Relaxed structures: CdZn7S8

One point defect at a time was put into CdZn7S8: S vacancy (site 8 of 8); Zn vacancy (site 1 of 7). The perfect cell has 48 atoms. Its lattice was held, and the atoms relaxed.

A neutral S vacancy (site 8 of 8) in CdZn7S8 (P3m1), 48-atom cell, relaxed in r2SCAN:
47
Lattice="0 3.3288 -5.7656 0 3.3288 5.7656 25.3089 0 0" pbc="T T T"
Zn 18.935 2.271 -3.852
Zn 6.385 4.38 -3.887
S 8.72 4.388 -3.859
S 21.278 2.291 -3.836
Zn 3.333 5.377 -2.188
Zn 15.795 1.131 -1.931
S 18.134 1.163 -1.927
Zn 22.061 1.18 -1.892
S 2.47 3.284 -1.89
Zn 12.651 3.313 -1.937
S 14.99 3.347 -1.935
Cd 25.159 3.427 -1.949
S 5.607 5.476 -1.923
Zn 9.503 5.49 -1.924
S 11.844 5.527 -1.93
S 24.381 1.109 -1.746
S 14.988 0.019 -0.011
Cd 0.846 0.177 -0.011
Zn 3.014 1.794 -0.011
S 5.459 2.083 -0.011
Zn 9.525 2.173 -0.011
S 11.858 2.202 -0.011
Zn 18.941 2.293 -0.011
S 21.284 2.357 -0.011
Zn 6.32 4.281 -0.011
S 8.681 4.37 -0.011
Zn 15.785 4.46 -0.011
S 18.122 4.498 -0.011
Zn 22.126 4.595 -0.011
S 24.48 4.783 -0.011
Zn 12.65 6.64 -0.011
S 24.381 1.109 1.725
Zn 15.795 1.131 1.909
S 18.134 1.163 1.906
Zn 22.061 1.18 1.87
S 2.47 3.284 1.869
Zn 12.651 3.313 1.915
S 14.99 3.347 1.914
Cd 25.159 3.427 1.928
S 5.607 5.476 1.901
Zn 9.503 5.49 1.902
S 11.844 5.527 1.909
Zn 3.333 5.377 2.166
Zn 18.935 2.271 3.831
S 21.278 2.291 3.815
S 8.72 4.388 3.838
Zn 6.385 4.38 3.866

A neutral S vacancy (site 8 of 8) in CdZn7S8 (P3m1), 48-atom cell, relaxed in PBE:
47
Lattice="0 3.3628 -5.8246 0 3.3628 5.8246 25.5407 0 0" pbc="T T T"
Zn 19.104 2.295 -3.893
S 21.468 2.32 -3.878
Zn 6.454 4.421 -3.933
S 8.809 4.43 -3.9
Zn 3.394 5.398 -2.272
Zn 15.939 1.142 -1.951
Zn 12.769 3.347 -1.956
S 15.129 3.38 -1.955
Cd 25.371 3.472 -1.969
S 18.299 1.175 -1.947
Zn 22.254 1.198 -1.913
S 2.484 3.324 -1.915
S 5.674 5.523 -1.946
Zn 9.594 5.544 -1.943
S 11.957 5.583 -1.95
S 24.594 1.135 -1.772
S 15.127 0.018 -0.011
Cd 0.83 0.207 -0.011
Zn 3.018 1.812 -0.011
S 5.51 2.097 -0.011
Zn 9.618 2.195 -0.011
S 11.972 2.224 -0.011
Zn 19.11 2.317 -0.011
S 21.474 2.385 -0.011
Zn 6.382 4.313 -0.011
S 8.767 4.413 -0.011
Zn 15.928 4.506 -0.011
S 18.286 4.545 -0.011
Zn 22.324 4.647 -0.011
S 24.706 4.839 -0.011
Zn 12.768 6.708 -0.011
S 24.594 1.135 1.75
Zn 15.939 1.142 1.929
S 18.299 1.175 1.925
Zn 22.254 1.198 1.891
S 2.484 3.324 1.893
Zn 12.769 3.347 1.935
S 15.129 3.38 1.933
Cd 25.371 3.472 1.948
S 5.674 5.523 1.925
Zn 9.594 5.544 1.922
S 11.957 5.583 1.928
Zn 3.394 5.398 2.25
Zn 19.104 2.295 3.871
S 21.468 2.32 3.856
Zn 6.454 4.421 3.912
S 8.809 4.43 3.878

A neutral S vacancy (site 8 of 8) in CdZn7S8 (P3m1), 48-atom cell, relaxed in r2SCAN+D3(BJ):
47
Lattice="0 3.3107 -5.7344 0 3.3107 5.7344 25.1884 0 0" pbc="T T T"
Zn 6.328 4.383 -3.851
Zn 18.859 2.238 -3.829
S 21.194 2.245 -3.809
S 8.659 4.385 -3.835
Zn 15.723 1.118 -1.92
S 18.056 1.137 -1.916
Zn 21.985 1.137 -1.876
S 2.458 3.278 -1.881
Zn 12.587 3.303 -1.925
S 14.919 3.323 -1.924
Cd 25.046 3.37 -1.934
S 5.542 5.48 -1.905
Zn 9.447 5.483 -1.915
S 11.781 5.507 -1.92
S 24.301 1.051 -1.717
S 14.917 0.013 -0.011
Cd 0.91 0.102 -0.011
Zn 3.043 1.848 -0.011
S 5.439 2.107 -0.011
Zn 9.464 2.179 -0.011
S 11.792 2.198 -0.011
Zn 18.863 2.259 -0.011
S 21.199 2.312 -0.011
Zn 6.282 4.307 -0.011
S 8.631 4.37 -0.011
Zn 15.716 4.429 -0.011
S 18.047 4.456 -0.011
Zn 22.028 4.539 -0.011
S 24.368 4.728 -0.011
Zn 12.586 6.612 -0.011
S 24.301 1.051 1.695
Zn 15.723 1.118 1.899
S 18.056 1.137 1.895
Zn 21.985 1.137 1.855
S 2.458 3.278 1.859
Zn 12.587 3.303 1.904
S 14.919 3.323 1.903
Cd 25.046 3.37 1.913
S 5.542 5.48 1.884
Zn 9.447 5.483 1.893
S 11.781 5.507 1.899
Zn 3.245 5.437 2.031
Zn 3.245 2.126 3.682
Zn 18.859 2.238 3.808
S 21.194 2.245 3.788
Zn 6.328 4.383 3.83
S 8.659 4.385 3.814
